Crystal record: NbHg6 (Fm-3m)

NbHg6 was built from CrHg6 (Fm-3m; itself made from MoZn6 by substitution) by replacing Cr by Nb.

Method
VASP relaxed the cell in PBEsol, with PBE PAW potentials (Nb_sv, Hg), a 500 eV cutoff, Gaussian smearing of 0.1 eV. A copy was also relaxed with the machine-learned potential PET-OMat-S.

Computing times, on virtual CPUs of a shared server
Method | k-points | One run
PBEsol (VASP) | 8×8×8 | 2.7 min on 2 CPUs
PET-OMat-S | n/a | under 1 s on 1 CPU
One run is the wall time to compute the 7-atom cell from scratch, at fixed geometry with those k-points, plus any analysis of its bands, orbitals and charges, which differs between methods.

The density of states is a broadened average over interpolated bands, and can be 20% or more from the value at the Fermi level itself.

Properties
Property | PBEsol | PET-OMat-S
Formation energy (eV/atom) | 0.092 | 0.160
Volume per atom (Å³) | 22.48 | 24.34
Bulk modulus (GPa) | n/a | 52
Density of states at E_F (states/eV per atom) | 0.89 | n/a

It has no band gap in PBEsol, and the states at the Fermi level are mainly Nb d.

Stability
At 0 K, PET-OMat-S finds a vibration that is very soft or unstable. In PBEsol it is unstable against its elements.

Structure
{"space_group": "Fm-3m (No. 225)", "abc_angstrom": [8.571, 8.571, 8.571], "angles": [90, 90, 90], "sites": [["Nb", "4a", 0, 0, 0], ["Hg", "24d", 0, 0.25, 0.25]]}